Relaxed structures: ZrW2MoN4

In ZrW2MoN4, every W atom was replaced by Cr or Nb. Each began in the structure of ZrW2MoN4, and the atoms and the lattice relaxed within its symmetry.

ZrCr2MoN4 (P3m1), spin-polarized, not the ground state, relaxed in PBEsol (GPAW):
{"group": "P3m1", "cell": {"a": 2.885, "c": 10.661}, "sites": [["Cr", "1a", 0, 0, 0.2617], ["Cr", "1a", 0, 0, 0.4848], ["Mo", "1a", 0, 0, 0.0147], ["N", "1b", "1/3", "2/3", 0.3703], ["N", "1b", "1/3", "2/3", 0.8866], ["N", "1c", "2/3", "1/3", 0.1467], ["N", "1c", "2/3", "1/3", 0.5941], ["Zr", "1a", 0, 0, 0.741]]}

ZrNb2MoN4 (P3m1), unstable to distortion according to a learned potential, relaxed in PBEsol (GPAW):
{"group": "P3m1", "cell": {"a": 2.919, "c": 11.589}, "sites": [["Mo", "1a", 0, 0, 0.0022], ["N", "1b", "1/3", "2/3", 0.3711], ["N", "1b", "1/3", "2/3", 0.8864], ["N", "1c", "2/3", "1/3", 0.1251], ["N", "1c", "2/3", "1/3", 0.6181], ["Nb", "1a", 0, 0, 0.2474], ["Nb", "1a", 0, 0, 0.4979], ["Zr", "1a", 0, 0, 0.7518]]}

ZrNb2MoN4 (P3m1), held on the lattice of ZrW2MoN4, relaxed in r2SCAN (VASP):
{"group": "P3m1", "cell": {"a": 2.894, "c": 11.649}, "sites": [["Mo", "1a", 0, 0, 0.0022], ["N", "1b", "1/3", "2/3", 0.3711], ["N", "1b", "1/3", "2/3", 0.8863], ["N", "1c", "2/3", "1/3", 0.125], ["N", "1c", "2/3", "1/3", 0.618], ["Nb", "1a", 0, 0, 0.2476], ["Nb", "1a", 0, 0, 0.498], ["Zr", "1a", 0, 0, 0.7518]]}

ZrNb2MoN4 (P3m1), held on the lattice of ZrW2MoN4, relaxed in PBEsol (GPAW):
{"group": "P3m1", "cell": {"a": 2.872, "c": 11.557}, "sites": [["Mo", "1a", 0, 0, 0.0022], ["N", "1b", "1/3", "2/3", 0.3711], ["N", "1b", "1/3", "2/3", 0.8863], ["N", "1c", "2/3", "1/3", 0.1248], ["N", "1c", "2/3", "1/3", 0.6182], ["Nb", "1a", 0, 0, 0.2477], ["Nb", "1a", 0, 0, 0.498], ["Zr", "1a", 0, 0, 0.7517]]}
